Ta3Al4 (I4/mmm)

Ta3Al4 was derived from W3Al4 (I4/mmm) by replacing W by Mo, then replacing Mo by Ta.

How was it computed?
We optimised the atoms and lattice with plane-wave r2SCAN in VASP, keeping the symmetry. For comparison we relaxed it with PBEsol (VASP) and the machine-learned potential PET-OMAD-S.

Computing times, on virtual CPUs of a shared Intel Xeon server
Method | k-points | One run
r2SCAN (VASP) | 12×12×12 | 4 min on 2 CPUs
PBEsol (VASP) | 12×12×12 | 2.9 min on 1 CPU
MS0 (VASP) | 12×12×12 | 5.3 min on 2 CPUs
SCAN (VASP) | 12×12×12 | 7.4 min on 2 CPUs
PET-OMAD-S | n/a | under 1 s on 1 CPU
One run is the wall time to compute the 7-atom cell from scratch, at fixed geometry with those k-points, plus any analysis of its bands, orbitals and charges, which differs between methods.

A machine-learned potential finds that this structure, once disturbed, distorts and gains at least 30 meV per atom. The density of states is a broadened average over interpolated bands, and can be 20% or more from the value at the Fermi level itself.

Where are the atoms?
Tetragonal, I4/mmm (No. 139), with a = 3.306 Å, c = 21.532 Å
Al 4e (0, 0, 0.1448), 4e (0, 0, 0.4228)
Ta 2a (0, 0, 0), 4e (0, 0, 0.2823)

What is known of its stability?
At 0 K, PET-OMAD-S finds it unstable against strain.

What does the calculation predict?
Formation energy (eV/atom): r2SCAN gives −0.077, PBEsol gives −0.048, PET-OMAD-S gives −0.080
Volume per atom (Å³): r2SCAN gives 16.81, PBEsol gives 16.67, PET-OMAD-S gives 16.55
Density of states at E_F (states/eV per atom): r2SCAN gives 0.65, PBEsol gives 0.73

It has no band gap in r2SCAN, and the states at the Fermi level are mainly Ta d. The force field EAM has no result, as it relaxes the crystal to another structure.